Relaxed structures: SnF2

A uniaxial stress strained SnF2 along [001]. Positive strain is tensile. The atoms and the rest of the lattice relaxed, so that the only stress is the imposed one.

SnF2 (P41212), +1.5% uniaxial strain along [001], relaxed in PBEsol (VASP):
{"group": "P4_12_12", "cell": {"a": 5.031, "c": 8.305}, "sites": [["F", "8b", 0.1376, 0.2541, 0.1728], ["Sn", "4a", 0.0165, 0.0165, 0.5]]}

SnF2 (P41212), +3% uniaxial strain along [001], relaxed in PBEsol (VASP):
{"group": "P4_12_12", "cell": {"a": 5.015, "c": 8.428}, "sites": [["F", "8b", 0.1357, 0.2581, 0.1704], ["Sn", "4a", 0.0146, 0.0146, 0.5]]}

SnF2 (P41212), +4.5% uniaxial strain along [001], relaxed in PBEsol (VASP):
{"group": "P4_12_12", "cell": {"a": 5.0, "c": 8.551}, "sites": [["F", "8b", 0.1341, 0.262, 0.168], ["Sn", "4a", 0.0127, 0.0127, 0.5]]}

SnF2 (P41212), +4.5% uniaxial strain along [001], other dimensions held, relaxed in PBEsol (VASP):
{"group": "P4_12_12", "cell": {"a": 5.049, "c": 8.551}, "sites": [["F", "8b", 0.136, 0.2627, 0.1677], ["Sn", "4a", 0.0091, 0.0091, 0.5]]}
